Relaxed structures: Ni8Cu3

Films of Ni8Cu3 with (100) faces were cut to different thicknesses. Each has the bulk's composition, and bare surfaces. Indices refer to the conventional cell of the ordered crystal (C2/m). On the cubic axes of the simpler crystal in which Ni and Cu aren't told apart, (100) is of the type {510}. The in-plane lattice was held at the bulk's, and all atoms relaxed.

The (100) surface of Ni8Cu3 (C2/m), 3.8 Å film, spin-polarized, relaxed in PBEsol:
11
Lattice="8.8975 0 0 0 3.4867 0 0 0 16.4366" pbc="T T F"
Ni 1.696 0 6.671
Ni 3.143 1.743 7.174
Ni 4.651 0 7.398
Ni 6.334 1.743 7.425
Cu 8.236 0 7.53
Cu 1.027 1.743 8.218
Cu 2.715 0 8.906
Ni 6.299 0 9.039
Ni 4.617 1.743 9.012
Ni 7.808 1.743 9.263
Ni 0.357 0 9.766

The (100) surface of Ni8Cu3 (C2/m), 3.8 Å film, spin-polarized, relaxed in r2SCAN:
11
Lattice="8.9332 0 0 0 3.501 0 0 0 16.4366" pbc="T T F"
Ni 1.728 0 6.662
Ni 3.161 1.751 7.176
Ni 4.65 0 7.431
Ni 6.334 1.751 7.408
Cu 8.288 0 7.512
Cu 1.031 1.751 8.218
Cu 2.707 0 8.924
Ni 6.345 0 9.006
Ni 4.661 1.751 9.028
Ni 7.834 1.751 9.261
Ni 0.333 0 9.774

The (100) surface of Ni8Cu3 (C2/m), 7.5 Å film, spin-polarized, relaxed in PBEsol:
22
Lattice="8.8975 0 0 0 3.4867 0 0 0 20.1974" pbc="T T F"
Ni 1.57 0 6.576
Ni 3.135 1.743 6.954
Ni 4.757 0 7.293
Ni 6.417 1.743 7.583
Cu 8.194 0 7.755
Cu 0.998 1.743 8.163
Cu 2.741 0 8.642
Ni 4.465 1.743 8.953
Ni 6.155 0 9.226
Ni 7.84 1.743 9.524
Ni 0.656 0 9.887
Ni 2.424 1.743 10.31
Ni 4.137 0 10.673
Ni 5.823 1.743 10.971
Ni 7.512 0 11.245
Cu 0.338 1.743 11.555
Cu 2.082 0 12.034
Cu 3.783 1.743 12.443
Ni 5.561 0 12.615
Ni 7.22 1.743 12.905
Ni 8.842 0 13.244
Ni 1.51 1.743 13.622

The (100) surface of Ni8Cu3 (C2/m), 7.5 Å film, spin-polarized, relaxed in r2SCAN:
22
Lattice="8.9332 0 0 0 3.501 0 0 0 20.1974" pbc="T T F"
Ni 1.58 0 6.546
Ni 3.137 1.751 6.908
Ni 4.778 0 7.281
Ni 6.449 1.751 7.584
Cu 8.232 0 7.758
Cu 0.997 1.751 8.163
Cu 2.745 0 8.632
Ni 4.481 1.751 8.917
Ni 6.179 0 9.226
Ni 7.871 1.751 9.536
Ni 0.654 0 9.894
Ni 2.439 1.751 10.303
Ni 4.155 0 10.661
Ni 5.846 1.751 10.972
Ni 7.544 0 11.28
Cu 0.348 1.751 11.566
Cu 2.096 0 12.035
Cu 3.794 1.751 12.439
Ni 5.577 0 12.613
Ni 7.247 1.751 12.917
Ni 8.888 0 13.289
Ni 1.512 1.751 13.651

The (100) surface of Ni8Cu3 (C2/m), 11.3 Å film, spin-polarized, relaxed in PBEsol:
33
Lattice="8.8975 0 0 0 3.4867 0 0 0 23.9582" pbc="T T F"
Ni 1.562 0 6.568
Ni 3.131 1.743 6.953
Ni 4.764 0 7.296
Ni 6.426 1.743 7.593
Cu 8.197 0 7.765
Cu 0.987 1.743 8.158
Cu 2.726 0 8.629
Ni 4.467 1.743 8.945
Ni 6.175 0 9.233
Ni 7.85 1.743 9.547
Ni 0.642 0 9.913
Ni 2.397 1.743 10.284
Ni 4.15 0 10.624
Ni 5.846 1.743 10.955
Ni 7.507 0 11.276
Cu 0.32 1.743 11.62
Cu 2.053 0 11.979
Cu 3.786 1.743 12.339
Ni 5.497 0 12.682
Ni 7.158 1.743 13.004
Ni 8.854 0 13.334
Ni 1.71 1.743 13.674
Ni 3.464 0 14.045
Ni 5.154 1.743 14.411
Ni 6.829 0 14.726
Ni 8.537 1.743 15.014
Cu 1.38 0 15.329
Cu 3.119 1.743 15.8
Cu 4.807 0 16.193
Ni 6.578 1.743 16.366
Ni 8.24 0 16.662
Ni 0.976 1.743 17.005
Ni 2.544 0 17.391

The (100) surface of Ni8Cu3 (C2/m), 11.3 Å film, spin-polarized, relaxed in r2SCAN (doubtful):
33
Lattice="8.9332 0 0 0 3.501 0 0 0 23.9582" pbc="T T F"
Ni 1.569 0 6.525
Ni 3.126 1.751 6.903
Ni 4.785 0 7.269
Ni 6.46 1.751 7.577
Cu 8.239 0 7.757
Cu 0.984 1.751 8.146
Cu 2.733 0 8.611
Ni 4.484 1.751 8.897
Ni 6.194 0 9.214
Ni 7.879 1.751 9.554
Ni 0.642 0 9.911
Ni 2.406 1.751 10.275
Ni 4.17 0 10.61
Ni 5.873 1.751 10.947
Ni 7.539 0 11.278
Cu 0.325 1.751 11.627
Cu 2.061 0 11.979
Cu 3.798 1.751 12.331
Ni 5.517 0 12.681
Ni 7.183 1.751 13.011
Ni 8.886 0 13.349
Ni 1.717 1.751 13.684
Ni 3.481 0 14.047
Ni 5.177 1.751 14.404
Ni 6.862 0 14.745
Ni 8.573 1.751 15.061
Cu 1.39 0 15.347
Cu 3.139 1.751 15.812
Cu 4.818 0 16.201
Ni 6.596 1.751 16.381
Ni 8.271 0 16.69
Ni 0.997 1.751 17.055
Ni 2.554 0 17.433
